Relaxed structures: BN

A uniaxial stress strained BN along [1-100]. Positive strain is tensile. The atoms and the rest of the lattice relaxed, so that the only stress is the imposed one.

BN (P63/mmc), +0.5% uniaxial strain along [1-100], relaxed in r2SCAN+rVV10 (VASP):
{"group": "Cmcm", "cell": {"a": 2.499, "b": 4.354, "c": 6.534}, "sites": [["B", "4c", 0, 0.001, 0.75], ["N", "4c", 0, 0.3339, 0.75]]}

BN (P63/mmc), +1% uniaxial strain along [1-100], relaxed in r2SCAN+rVV10 (VASP):
{"group": "Cmcm", "cell": {"a": 2.496, "b": 4.376, "c": 6.536}, "sites": [["B", "4c", 0, 0.0019, 0.75], ["N", "4c", 0, 0.3345, 0.75]]}

BN (P63/mmc), +1.5% uniaxial strain along [1-100], relaxed in r2SCAN+rVV10 (VASP):
{"group": "Cmcm", "cell": {"a": 2.494, "b": 4.397, "c": 6.54}, "sites": [["B", "4c", 0, 0.0038, 0.75], ["N", "4c", 0, 0.3361, 0.75]]}

BN (P63/mmc), +1.5% uniaxial strain along [1-100], other dimensions held, relaxed in r2SCAN+rVV10 (VASP):
{"group": "Cmcm", "cell": {"a": 2.501, "b": 4.397, "c": 6.532}, "sites": [["B", "4c", 0, 0.0022, 0.75], ["N", "4c", 0, 0.3347, 0.75]]}
